Relaxed structures: FePtNi2

A uniaxial stress strained FePtNi2 along [1-100]. Positive strain is tensile. The atoms and the rest of the lattice relaxed, so that the only stress is the imposed one.

FePtNi2 (P-6m2), -2.4% uniaxial strain along [1-100], spin-polarized, relaxed in PBE (Quantum ESPRESSO):
{"group": "Amm2", "cell": {"a": 8.419, "b": 2.664, "c": 4.455}, "sites": [["Fe", "2b", 0.5, 0, 0.6737], ["Ni", "4c", 0.266, 0, 0.3299], ["Pt", "2a", 0, 0, 0.6665]]}

FePtNi2 (P-6m2), -1.2% uniaxial strain along [1-100], spin-polarized, relaxed in PBE (Quantum ESPRESSO):
{"group": "Amm2", "cell": {"a": 8.405, "b": 2.649, "c": 4.51}, "sites": [["Fe", "2b", 0.5, 0, 0.67], ["Ni", "4c", 0.2658, 0, 0.3317], ["Pt", "2a", 0, 0, 0.6666]]}

FePtNi2 (P-6m2), +1.2% uniaxial strain along [1-100], spin-polarized, relaxed in PBE (Quantum ESPRESSO):
{"group": "Amm2", "cell": {"a": 8.362, "b": 2.625, "c": 4.62}, "sites": [["Fe", "2b", 0.5, 0, 0.3362], ["Ni", "4c", 0.2658, 0, 0.6653], ["Pt", "2a", 0, 0, 0.3332]]}

FePtNi2 (P-6m2), +2.4% uniaxial strain along [1-100], spin-polarized, relaxed in PBE (Quantum ESPRESSO):
{"group": "Amm2", "cell": {"a": 8.336, "b": 2.616, "c": 4.674}, "sites": [["Fe", "2b", 0.5, 0, 0.3389], ["Ni", "4c", 0.2659, 0, 0.664], ["Pt", "2a", 0, 0, 0.3332]]}

FePtNi2 (P-6m2), +2.4% uniaxial strain along [1-100], other dimensions held, spin-polarized, relaxed in PBE (Quantum ESPRESSO):
{"group": "Amm2", "cell": {"a": 8.384, "b": 2.635, "c": 4.674}, "sites": [["Fe", "2b", 0.5, 0, 0.3377], ["Ni", "4c", 0.2658, 0, 0.6646], ["Pt", "2a", 0, 0, 0.333]]}
